Crystal record: ZnGeBr6 (R3)

The starting structure is that of FeCl3 (R-3), with Fe replaced by equal parts of Zn and Ge and Cl replaced by Br in one ordered arrangement.

Method
Structure relaxed by PBE+D3(BJ) in the program GPAW. Also run on that structure: the hybrid HSE06@PBE (GPAW). Relaxed separately: the machine-learned potential PET-MAD-S 1.6+D3(BJ).

Computing times, on virtual CPUs of a shared server
Method | k-points | One run
PBE+D3(BJ) (GPAW) | 5×5×5 | 3.3 min on 2 CPUs
GLLB-SC (GPAW) | 5×5×5 | 80 s on 2 CPUs
HSE06@PBE (GPAW) | 3×3×3 | 1.9 min on 2 CPUs
PET-MAD-S 1.6+D3(BJ) | n/a | under 1 s on 1 CPU
One run is the wall time to compute the 8-atom cell from scratch, at fixed geometry with those k-points, plus any analysis of its bands, orbitals and charges, which differs between methods.

The HSE06@PBE k-mesh misses a band edge, which was reached by a step of 0.17 eV along the PBE+D3(BJ) bands. The formation energy's elemental references include the Br2 molecule.

Properties
Property | PBE+D3(BJ) | HSE06@PBE | PET-MAD-S 1.6+D3(BJ)
Band gap (eV) | 1.33 | 2.34 | n/a
Formation energy (eV/atom) | −0.825 | n/a | −0.905
Volume per atom (Å³) | 27.63 | n/a | 27.44
Bulk modulus (GPa) | 17 | n/a | 19
Harmonic-mean electron mass (m_e) | 0.550 | n/a | n/a

In PBE+D3(BJ) the gap is indirect; the valence edge is mainly Br p; the conduction edge is mainly Br p and Ge s.

Stability
At 0 K, PBE+D3(BJ) finds no imaginary vibration at the zone centre.

Structure
The crystal is trigonal (R3). Its primitive cell in POSCAR format:
ZnGeBr6
1.0
3.2199 1.859 6.1543
-3.2199 1.859 6.1543
0 -3.7181 6.1543
Zn Ge Br
1 1 6
Direct
0.3343 0.3343 0.3343
0.6664 0.6664 0.6664
0.91 0.574 0.2768
0.2768 0.91 0.574
0.4334 0.7393 0.0658
0.7393 0.0658 0.4334
0.0658 0.4334 0.7393
0.574 0.2768 0.91

Zn has 6 Br at 2.61 Å; Ge has 6 Br at 2.51 Å.